Relaxed structures: BaSrZr2O6

Biaxial strain was applied to BaSrZr2O6 in the (001) plane. Positive strain is tensile. Indices refer to the conventional cell of the ordered crystal (Amm2). On the cubic axes of the simpler crystal in which Sr and Ba aren't told apart, (001) is of the type {110}. The atoms and the rest of the lattice relaxed, so that the only stress is the imposed one.

BaSrZr2O6 (Amm2), -1% biaxial strain in the (001) plane, relaxed in PBEsol (VASP):
{"group": "Amm2", "cell": {"a": 8.234, "b": 5.825, "c": 5.945}, "sites": [["Ba", "2b", 0.5, 0, 0.0002], ["O", "2a", 0, 0, 0.5249], ["O", "2b", 0.5, 0, 0.5125], ["O", "8f", 0.2437, 0.2466, 0.7609], ["Sr", "2a", 0, 0, 0.9748], ["Zr", "4c", 0.247, 0, 0.501]]}

BaSrZr2O6 (Amm2), +1% biaxial strain in the (001) plane, relaxed in PBEsol (VASP):
{"group": "Amm2", "cell": {"a": 8.401, "b": 5.942, "c": 5.853}, "sites": [["Ba", "2b", 0.5, 0, 0.002], ["O", "2a", 0, 0, 0.5171], ["O", "2b", 0.5, 0, 0.5076], ["O", "8f", 0.2436, 0.2466, 0.7607], ["Sr", "2a", 0, 0, 0.983], ["Zr", "4c", 0.2467, 0, 0.5027]]}

BaSrZr2O6 (Amm2), +2% biaxial strain in the (001) plane, relaxed in PBEsol (VASP):
{"group": "Amm2", "cell": {"a": 8.484, "b": 6.001, "c": 5.81}, "sites": [["Ba", "2b", 0.5, 0, 0.0028], ["O", "2a", 0, 0, 0.5136], ["O", "2b", 0.5, 0, 0.5064], ["O", "8f", 0.2435, 0.2471, 0.7599], ["Sr", "2a", 0, 0, 0.9885], ["Zr", "4c", 0.2465, 0, 0.5035]]}

BaSrZr2O6 (Amm2), +2% biaxial strain in the (001) plane, other dimensions held, relaxed in PBEsol (VASP):
{"group": "Amm2", "cell": {"a": 8.484, "b": 6.001, "c": 5.898}, "sites": [["Ba", "2b", 0.5, 0, 0.0002], ["O", "2a", 0, 0, 0.5199], ["O", "2b", 0.5, 0, 0.5082], ["O", "8f", 0.244, 0.2457, 0.7628], ["Sr", "2a", 0, 0, 0.9746], ["Zr", "4c", 0.2467, 0, 0.5019]]}
